Relaxed structures: Pt3Bi2Se2

A uniaxial stress strained Pt3Bi2Se2 along [110]. Positive strain is tensile. Indices refer to the conventional cell of the ordered crystal (I213). The atoms and the rest of the lattice relaxed, so that the only stress is the imposed one.

Pt3Bi2Se2 (I213), relaxed in PBE (VASP):
{"group": "I2_13", "cell": {"a": 8.677}, "sites": [["Bi", "8a", 0.2323, 0.2323, 0.2323], ["Pt", "12b", 0, 0.25, 0.9548], ["Se", "8a", 0.0319, 0.4681, 0.5319]]}

Pt3Bi2Se2 (I213), -2% uniaxial strain along [110], relaxed in PBE (VASP):
{"group": "C2", "cell": {"a": 12.025, "b": 8.713, "c": 8.648, "beta": 134.05}, "sites": [["Bi", "4c", 0.2331, 0.2343, 0.7476], ["Bi", "4c", 0.2331, 0.2691, 0.2116], ["Pt", "2a", 0, 0.5445, 0], ["Pt", "2b", 0, 0.955, 0.5], ["Pt", "4c", 0.0455, 0.2492, 0.297], ["Pt", "4c", 0.2473, 0.4983, 0.9522], ["Se", "4c", 0.0302, 0.9689, 0.2469], ["Se", "4c", 0.0355, 0.5305, 0.3172]]}

Pt3Bi2Se2 (I213), -1% uniaxial strain along [110], relaxed in PBE (VASP):
{"group": "C2", "cell": {"a": 12.148, "b": 8.694, "c": 8.662, "beta": 134.53}, "sites": [["Bi", "4c", 0.2326, 0.2685, 0.2131], ["Bi", "4c", 0.2327, 0.2333, 0.7489], ["Pt", "2a", 0, 0.5448, 0], ["Pt", "2b", 0, 0.9548, 0.5], ["Pt", "4c", 0.0453, 0.2496, 0.2961], ["Pt", "4c", 0.2489, 0.4992, 0.9537], ["Se", "4c", 0.0312, 0.9684, 0.2486], ["Se", "4c", 0.0335, 0.5312, 0.3154]]}

Pt3Bi2Se2 (I213), +1% uniaxial strain along [110], relaxed in PBE (VASP):
{"group": "C2", "cell": {"a": 12.192, "b": 8.66, "c": 8.692, "beta": 134.53}, "sites": [["Bi", "4c", 0.0158, 0.0168, 0.748], ["Bi", "4c", 0.019, 0.4814, 0.7868], ["Pt", "2a", 0, 0.205, 0], ["Pt", "2b", 0, 0.2955, 0.5], ["Pt", "4c", 0.2049, 0.7507, 0.954], ["Pt", "4c", 0.2491, 0.0005, 0.7039], ["Se", "4c", 0.2182, 0.7826, 0.2486], ["Se", "4c", 0.2188, 0.7179, 0.6865]]}

Pt3Bi2Se2 (I213), +2% uniaxial strain along [110], relaxed in PBE (VASP):
{"group": "C2", "cell": {"a": 12.111, "b": 8.645, "c": 8.708, "beta": 134.05}, "sites": [["Bi", "4c", 0.0138, 0.0158, 0.7459], ["Bi", "4c", 0.0203, 0.4805, 0.7883], ["Pt", "2a", 0, 0.205, 0], ["Pt", "2b", 0, 0.2957, 0.5], ["Pt", "4c", 0.2049, 0.7516, 0.9528], ["Pt", "4c", 0.2483, 0.0009, 0.703], ["Se", "4c", 0.2182, 0.7831, 0.2469], ["Se", "4c", 0.2196, 0.7177, 0.6864]]}

Pt3Bi2Se2 (I213), +2% uniaxial strain along [110], other dimensions held, relaxed in PBE (VASP):
{"group": "C2", "cell": {"a": 12.271, "b": 8.677, "c": 8.764, "beta": 134.43}, "sites": [["Bi", "4c", 0.0155, 0.0169, 0.7469], ["Bi", "4c", 0.0191, 0.4806, 0.7878], ["Pt", "2a", 0, 0.2048, 0], ["Pt", "2b", 0, 0.296, 0.5], ["Pt", "4c", 0.2047, 0.7508, 0.9539], ["Pt", "4c", 0.2487, 0.0006, 0.7035], ["Se", "4c", 0.2199, 0.7823, 0.2484], ["Se", "4c", 0.2206, 0.7184, 0.6903]]}
